Orthorhombic CaPtAs2 from first principles

This crystal was modelled from BaPtAs2 (Cmcm) by replacing Ba by Ca.

How was it computed?
VASP relaxed the cell in PBEsol, with PBE PAW potentials (Ca_sv, As, Pt), a 520 eV cutoff, Gaussian smearing of 0.1 eV. A copy was also relaxed with the machine-learned potential PET-OMat-S.

Computing times, on virtual CPUs of a shared AMD EPYC server
Method | k-points | One run
PBEsol (VASP) | 8×8×8 | 82 s on 12 CPUs
r2SCAN (VASP) | 8×8×8 | 10 min on 4 CPUs
PET-OMat-S | n/a | under 1 s on 1 CPU
One run is the wall time to compute the 8-atom cell from scratch, at fixed geometry with those k-points, plus any analysis of its bands, orbitals and charges, which differs between methods.

The density of states is a broadened average over interpolated bands, and can be 20% or more from the value at the Fermi level itself.

Where are the atoms?
The crystal is orthorhombic (Cmcm). Its primitive cell in extended XYZ format, in Å:
8
Lattice="2.1402 -8.2302 0 2.1402 8.2302 0 0 0 4.6678" pbc="T T T"
As 2.14 -0.518 1.167
As 2.14 0.518 3.501
As 2.14 3.986 1.167
As 2.14 -3.986 3.501
Ca 2.14 -6.486 1.167
Ca 2.14 6.486 3.501
Pt 2.14 -2.962 1.167
Pt 2.14 2.962 3.501

What does the calculation predict?
Property | Method and value
Formation energy (eV/atom) | PBEsol gives −0.767, PET-OMat-S gives −0.752
Volume per atom (Å³) | PBEsol gives 20.56, PET-OMat-S gives 21.35
Bulk modulus (GPa) | PET-OMat-S gives 83
Density of states at E_F (states/eV per atom) | PBEsol gives 0.32

It has no band gap in PBEsol, and the states at the Fermi level are mainly Pt d and As p.

What is known of its stability?
At 0 K, PET-OMat-S finds no imaginary vibration in a supercell of 64 atoms.